Relaxed structures: SrB6

One point defect at a time was put into SrB6: B vacancy; Sr vacancy. The perfect cell has 56 atoms. Its lattice was held, and the atoms relaxed.

A neutral B vacancy in SrB6 (Pm-3m), 56-atom cell, spin-polarized, relaxed in r2SCAN (VASP):
{"group": "P4mm", "cell": {"a": 8.381, "c": 8.381}, "sites": [["B", "1a", 0, 0, 0.4003], ["B", "1a", 0, 0, 0.6058], ["B", "1a", 0, 0, 0.8898], ["B", "1b", 0.5, 0.5, 0.101], ["B", "1b", 0.5, 0.5, 0.3978], ["B", "1b", 0.5, 0.5, 0.6012], ["B", "1b", 0.5, 0.5, 0.8979], ["B", "2c", 0, 0.5, 0.1008], ["B", "2c", 0, 0.5, 0.3981], ["B", "2c", 0, 0.5, 0.6009], ["B", "2c", 0, 0.5, 0.8979], ["B", "4e", 0, 0.1495, 0.2579], ["B", "4e", 0, 0.1508, 0.7507], ["B", "4e", 0, 0.3503, 0.2487], ["B", "4e", 0, 0.3524, 0.7493], ["B", "4f", 0.1485, 0.5, 0.2488], ["B", "4f", 0.1486, 0.5, 0.7497], ["B", "4f", 0.3517, 0.5, 0.7496], ["B", "4f", 0.3517, 0.5, 0.2493], ["Sr", "4d", 0.2507, 0.2507, 0.0012], ["Sr", "4d", 0.2509, 0.2509, 0.4973]]}

A neutral Sr vacancy in SrB6 (Pm-3m), 56-atom cell, relaxed in r2SCAN (VASP):
{"group": "Pm-3m", "cell": {"a": 8.381}, "sites": [["B", "24m", 0.1008, 0.2491, 0.2491], ["B", "24m", 0.2503, 0.2503, 0.399], ["Sr", "1b", 0.5, 0.5, 0.5], ["Sr", "3c", 0, 0.5, 0.5], ["Sr", "3d", 0, 0, 0.5]]}

A neutral Sr vacancy in SrB6 (Pm-3m), 56-atom cell, relaxed in PBEsol (Quantum ESPRESSO):
{"group": "Pm-3m", "cell": {"a": 8.346}, "sites": [["B", "24m", 0.1007, 0.2493, 0.2493], ["B", "24m", 0.2504, 0.2504, 0.3992], ["Sr", "1b", 0.5, 0.5, 0.5], ["Sr", "3c", 0, 0.5, 0.5], ["Sr", "3d", 0, 0, 0.5]]}
